Tetragonal Ga3AsBi2 from first principles

This crystal was derived from In3PSb2 (P4/mmm; itself made from InSb by substitution) by replacing Sb by Bi, then replacing In by Ga, then replacing P by As.

The geometry is from r2SCAN (our DFT code, 500 eV cutoff) under symmetry constraints. Values from the hybrid HSE06 (our DFT code) and PBEsol (our DFT code) follow a separate relaxation.

Computing times, on virtual CPUs of a shared Intel Xeon server
Method | k-points | One run
r2SCAN (our DFT code) | 12×12×3 | 1.7 min on 1 CPU
r2SCAN (VASP) | 12×12×3 | not given
PBEsol (our DFT code) | 12×12×3 | 68 s on 1 CPU
SCAN (VASP) | 12×12×3 | not given
HSE06 (our DFT code) | 10×10×3 | 61 s on 6 CPUs
One run is the wall time to compute the 6-atom cell from scratch, at fixed geometry with those k-points, plus any analysis of its bands, orbitals and charges, which differs between methods.

A machine-learned potential finds that this structure, once disturbed, distorts and gains at least 100 meV per atom. HSE06 tends to make a metal's bands too wide and its moments too large, so a GGA is often nearer to measurement. The density of states is a broadened average over interpolated bands, and can be 20% or more from the value at the Fermi level itself. The k-mesh alone can make changes of about 3% in the density of states, so its trend here is hardly resolved.

The crystal is tetragonal (P4/mmm). Its primitive cell in extended XYZ format, in Å:
6
Lattice="3.4733 0 0 0 3.4733 0 0 0 11.5614" pbc="T T T"
As 1.737 1.737 5.781
Ga 0 0 0
Ga 0 0 4.352
Ga 0 0 7.209
Bi 1.737 1.737 2.05
Bi 1.737 1.737 9.511

Formation energy (eV/atom): r2SCAN gives 0.227, HSE06 gives 0.158, PBEsol gives 0.088
Volume per atom (Å³): r2SCAN gives 23.25, HSE06 gives 23.29, PBEsol gives 22.39
Bulk modulus (GPa): HSE06 gives 50, PBEsol gives 59
Density of states at E_F (states/eV per atom): r2SCAN gives 0.43, HSE06 gives 0.42, PBEsol gives 0.45
Shear modulus (GPa): PBEsol gives 19

It has no band gap in r2SCAN, and the states at the Fermi level are mainly Bi p, Ga p and As p. It has none in HSE06 either.

At 0 K, PBEsol finds no imaginary vibration at the zone centre, though HSE06 finds a vibration that is very soft or unstable. In r2SCAN it is unstable against its elements.